AgAu4Sn (P-6m2)

This crystal was derived from AgCu4In (P-6m2; itself made from Ni2In by substitution) by replacing Cu by Au, then replacing In by Sn.

Method
We optimised the atoms and lattice with plane-wave PBEsol in GPAW, keeping the symmetry. For comparison we relaxed it with the machine-learned potential PET-OMat-S and PBE (VASP).

Computing times, on virtual CPUs of a shared server
Method | k-points | One run
PBEsol (GPAW) | 9×9×6 | 1.7 min on 2 CPUs
PBE (VASP) | 9×9×6 | not given
revTPSS (VASP) | 9×9×6 | not given
PET-OMat-S | n/a | under 1 s on 1 CPU
One run is the wall time to compute the 6-atom cell from scratch, at fixed geometry with those k-points, plus any analysis of its bands, orbitals and charges, which differs between methods.

A machine-learned potential finds that this structure, once disturbed, distorts and gains at least 40 meV per atom. The density of states is a broadened average over interpolated bands, and can be 20% or more from the value at the Fermi level itself.

Structure
The crystal is hexagonal (P-6m2). Its primitive cell in fractional coordinates:
a, b, c = 4.742, 4.742, 5.614 Å; α, β, γ = 90°, 90°, 120°
Au 0 0 0.2544
Au 0 0 0.7456
Au 0.6667 0.3333 0.5
Au 0.3333 0.6667 0
Ag 0.3333 0.6667 0.5
Sn 0.6667 0.3333 0

Stability
At 0 K, PET-OMat-S finds it unstable, with imaginary vibration at the zone centre (down to 37i cm⁻¹).

Properties
Property | PBEsol | PET-OMat-S | PBE
Formation energy (eV/atom) | −0.051 | −0.038 | −0.041
Volume per atom (Å³) | 18.22 | 19.22 | 19.17
Density of states at E_F (states/eV per atom) | 0.23 | n/a | 0.23

It has no band gap in PBEsol. Local-orbital BLYP in the program SIESTA disagrees on the volume per atom, giving 20.82 Å³.